Relaxed structures: TaWMo2P4

One point defect at a time was put into TaWMo2P4: P vacancy (next to 3 Mo, 2 Ta and 1 W); Mo vacancy (site 1 of 2); W-on-Mo antisite (site 1 of 2). The perfect cell has 24 atoms. Its lattice was held, and the atoms relaxed.

TaWMo2P4 (Amm2), relaxed in PBEsol (VASP):
{"group": "Amm2", "cell": {"a": 3.224, "b": 6.432, "c": 11.191}, "sites": [["Mo", "2a", 0, 0, 0.5001], ["Mo", "2b", 0.5, 0, 0.7496], ["P", "4d", 0, 0.2452, 0.8347], ["P", "4e", 0.5, 0.2478, 0.5819], ["Ta", "2b", 0.5, 0, 0.2491], ["W", "2a", 0, 0, 0.0015]]}

A neutral P vacancy (next to 3 Mo, 2 Ta and 1 W) in TaWMo2P4 (Amm2), 24-atom cell, relaxed in PBEsol (VASP):
23
Lattice="-3.2244 -6.4325 0 3.2244 -3.2162 5.5953 -3.2244 3.2162 5.5953" pbc="T T T"
P -1.615 -4.821 0.933
P -1.616 -1.625 0.952
Ta -1.634 -6.431 2.808
Mo -1.619 -3.243 2.792
Ta -1.584 0.021 2.791
P -0.007 -4.746 3.727
P -3.173 -1.634 3.749
P -3.22 -4.813 3.757
Mo -3.226 -6.375 5.592
Mo 0.001 -6.432 5.578
W -3.218 -3.209 5.61
W 0.006 -3.232 5.596
W 3.209 -3.216 5.606
Mo -3.22 0.003 5.609
P -1.596 -4.841 6.52
P -1.565 -1.589 6.475
P 1.568 -1.586 6.479
P -1.621 1.592 6.552
Mo -1.599 -6.429 8.404
Ta -1.622 -3.225 8.389
Mo -1.618 -0.041 8.373
P -3.273 -4.874 9.335
P 0 -1.587 9.319

A neutral Mo vacancy (site 1 of 2) in TaWMo2P4 (Amm2), 24-atom cell, relaxed in PBEsol (VASP):
23
Lattice="-3.2244 -6.4325 0 3.2244 -3.2162 5.5953 -3.2244 3.2162 5.5953" pbc="T T T"
Ta -1.612 -6.432 2.802
Mo -1.574 -3.205 2.797
Ta -1.607 0.021 2.807
P -3.274 -4.759 3.704
P -3.3 -1.683 3.727
P -0.011 -4.801 3.755
P 0.011 -1.632 3.755
Mo -3.222 -6.416 5.56
Mo -0.002 -6.449 5.56
W -3.193 -3.215 5.621
W 0 -3.216 5.589
W 3.193 -3.218 5.621
Mo -3.224 0 5.573
P 1.589 -4.857 6.518
P -4.847 -1.595 6.503
P -1.589 -1.576 6.518
P -1.602 1.595 6.503
P -1.633 -7.995 6.581
P -1.591 -4.87 6.581
Ta -1.617 -3.238 8.403
Mo -1.65 -0.011 8.392
P -3.175 -4.889 9.299
P 0.076 -1.533 9.322

A neutral W-on-Mo antisite (site 1 of 2) in TaWMo2P4 (Amm2), 24-atom cell, relaxed in PBEsol (VASP):
24
Lattice="-3.2244 -6.4325 0 3.2244 -3.2162 5.5953 -3.2244 3.2162 5.5953" pbc="T T T"
W -3.221 -6.432 0.017
Ta -1.612 -6.432 2.786
Mo -1.617 -3.216 2.79
Ta -1.612 -0.001 2.787
P -3.221 -4.795 3.746
P -0.001 -4.792 3.744
P -3.222 -1.637 3.746
P 0.001 -1.641 3.744
Mo 0.001 -6.431 5.6
W -3.228 -3.217 5.613
W 0 -3.216 5.615
Mo -3.224 0 5.597
Mo -0.001 -0.002 5.6
P -1.611 -8.027 6.509
P -1.614 -4.838 6.509
P 1.614 -4.836 6.51
P -4.835 -1.593 6.513
P -1.614 -1.596 6.51
P -1.613 1.593 6.513
W -1.612 -6.432 8.388
Ta -1.613 -3.215 8.382
Mo -1.607 -0.001 8.385
P -3.228 -4.853 9.342
P -0.003 -1.579 9.341
